Relaxed structures: Ga3Al2As5

In Ga3Al2As5, every As atom was replaced by P or Sb. Each began in the structure of Ga3Al2As5, and the atoms and the lattice relaxed within its symmetry.

Ga3Al2Sb5 (R3m), relaxed in PBEsol:
{"group": "R3m", "cell": {"a": 4.336, "c": 53.05}, "sites": [["Al", "3a", 0, 0, 0.0002], ["Al", "3a", 0, 0, 0.5997], ["Ga", "3a", 0, 0, 0.1996], ["Ga", "3a", 0, 0, 0.4004], ["Ga", "3a", 0, 0, 0.8], ["Sb", "3a", 0, 0, 0.0505], ["Sb", "3a", 0, 0, 0.2496], ["Sb", "3a", 0, 0, 0.4502], ["Sb", "3a", 0, 0, 0.65], ["Sb", "3a", 0, 0, 0.8498]]}

Ga3Al2P5 (R3m), held on the lattice of Ga3Al2As5, relaxed in PBEsol:
{"group": "R3m", "cell": {"a": 4.007, "c": 49.058}, "sites": [["Al", "3a", 0, 0, 0.4001], ["Al", "3a", 0, 0, 0.9999], ["Ga", "3a", 0, 0, 0.2], ["Ga", "3a", 0, 0, 0.5998], ["Ga", "3a", 0, 0, 0.8001], ["P", "3a", 0, 0, 0.1501], ["P", "3a", 0, 0, 0.35], ["P", "3a", 0, 0, 0.5499], ["P", "3a", 0, 0, 0.7501], ["P", "3a", 0, 0, 0.9499]]}
